Relaxed structures: MgZnO2

Films of MgZnO2 with (100) faces were cut to different thicknesses. Each has the bulk's composition, and bare surfaces. Indices refer to the conventional cell of the ordered crystal (Pmn21). On the hexagonal axes of the simpler crystal in which Mg and Zn aren't told apart, (100) is of the type {11-20}. The in-plane lattice was held at the bulk's, and all atoms relaxed.

The (100) surface of MgZnO2 (Pmn21), 4.9 Å film, relaxed in PBEsol (VASP):
12
Lattice="5.6069 0 0 0 5.1752 0 0 0 16.2657" pbc="T T F"
O 4.619 1.941 6.49
O 0.971 4.523 6.518
Mg 0.793 2.638 6.603
Zn 4.881 0.102 6.721
O 1.807 1.95 8.133
Zn 3.706 2.526 8.133
O 3.754 4.512 8.133
Mg 1.911 5.145 8.133
Zn 4.881 0.102 9.545
Mg 0.793 2.638 9.662
O 0.971 4.523 9.748
O 4.619 1.941 9.775

The (100) surface of MgZnO2 (Pmn21), 6.5 Å film, relaxed in PBEsol (VASP):
16
Lattice="5.6069 0 0 0 5.1752 0 0 0 17.8985" pbc="T T F"
O 4.622 1.937 6.468
O 0.954 4.529 6.528
Mg 0.784 2.646 6.607
Zn 4.871 0.109 6.795
Zn 3.693 2.55 8.048
O 1.811 1.963 8.114
Mg 1.9 5.159 8.103
O 3.753 4.527 8.179
O 4.663 1.94 9.72
Mg 0.908 2.571 9.796
O 0.998 4.55 9.784
Zn 4.723 5.137 9.85
Zn 3.545 2.696 11.103
Mg 2.025 0.058 11.292
O 1.855 1.941 11.37
O 3.793 4.525 11.43

The (100) surface of MgZnO2 (Pmn21), 8.2 Å film, relaxed in PBEsol (VASP):
20
Lattice="5.6069 0 0 0 5.1752 0 0 0 19.5313" pbc="T T F"
O 4.628 1.948 6.488
O 0.959 4.533 6.513
Mg 0.794 2.65 6.603
Zn 4.876 0.113 6.766
O 1.822 1.964 8.109
Zn 3.711 2.544 8.094
O 3.748 4.53 8.148
Mg 1.899 5.161 8.097
O 4.65 1.962 9.766
Mg 0.929 2.575 9.766
O 0.991 4.561 9.766
Zn 4.715 5.147 9.766
O 1.822 1.964 11.422
Zn 3.711 2.544 11.437
O 3.748 4.53 11.383
Mg 1.899 5.161 11.434
Zn 4.876 0.113 12.765
Mg 0.794 2.65 12.928
O 4.628 1.948 13.043
O 0.959 4.533 13.018

The (100) surface of MgZnO2 (Pmn21), 9.8 Å film, relaxed in PBEsol (VASP):
24
Lattice="5.6069 0 0 0 5.1752 0 0 0 21.1641" pbc="T T F"
O 4.628 1.947 6.481
O 0.955 4.535 6.514
Mg 0.792 2.652 6.597
Zn 4.873 0.114 6.782
O 1.821 1.967 8.103
Zn 3.708 2.552 8.078
Mg 1.897 5.164 8.095
O 3.746 4.535 8.166
O 4.658 1.962 9.744
Mg 0.929 2.579 9.762
O 0.981 4.562 9.759
Zn 4.705 5.147 9.806
O 1.828 1.974 11.405
Zn 3.711 2.559 11.358
O 3.758 4.55 11.42
Mg 1.88 5.167 11.402
O 4.67 1.948 12.998
Mg 0.912 2.577 13.069
O 0.988 4.555 13.061
Zn 4.708 5.14 13.087
Zn 3.543 2.702 14.382
Mg 2.017 0.064 14.567
O 1.854 1.947 14.65
O 3.788 4.534 14.683
